Computed properties of MnCrTi2O6 (R3)

This crystal was derived from MnFeTi2O6 (R3; itself made from BiFeO3 by substitution) by replacing Fe by Cr.

Method
PBEsol: plane-wave DFT (VASP), gave the structure
MACE-MPA-0: machine-learned potential, relaxed for itself

Computing times, on virtual CPUs of a shared server
Method | k-points | One run
PBEsol (VASP) | 7×7×7 | 3.2 min on 4 CPUs
MACE-MPA-0 | n/a | under 1 s on 1 CPU
One run is the wall time to compute the 10-atom cell from scratch, at fixed geometry with those k-points, plus any analysis of its bands, orbitals and charges, which differs between methods.

A machine-learned potential finds that this structure, once disturbed, distorts and gains at least 10 meV per atom. The density of states is a broadened average over interpolated bands, and can be 20% or more from the value at the Fermi level itself. PBEsol often misses the gap of magnetic compounds like this one. The formation energy's elemental references include antiferromagnetic fcc Mn. Bulk MnCrTi2O6 was computed with parallel spins. At its relaxed geometry under PBEsol, one antiparallel start ends within 15 meV per magnetic atom, so the true order is left open.

Structure
{"space_group": "R3 (No. 146, hexagonal axes)", "abc_angstrom": [5.033, 5.033, 13.875], "angles": [90, 90, 120], "sites": [["O", "9b", 0.64, 0.0204, 0.2167], ["O", "9b", 0.0166, 0.3444, 0.0535], ["Ti", "3a", 0, 0, 0.4807], ["Ti", "3a", 0, 0, 0.9888], ["Mn", "3a", 0, 0, 0.2756], ["Cr", "3a", 0, 0, 0.7904]]}

Properties
Formation energy (eV/atom): PBEsol gives −2.480
Spin moment per atom (μB): PBEsol gives 0.70
Volume per atom (Å³): PBEsol gives 10.15, MACE-MPA-0 gives 11.26
Density of states at E_F (states/eV per atom): PBEsol gives 0.33

It has no band gap in PBEsol.

Stability
At 0 K, MACE-MPA-0 finds it unstable, with imaginary vibration at the zone centre (down to 79i cm⁻¹).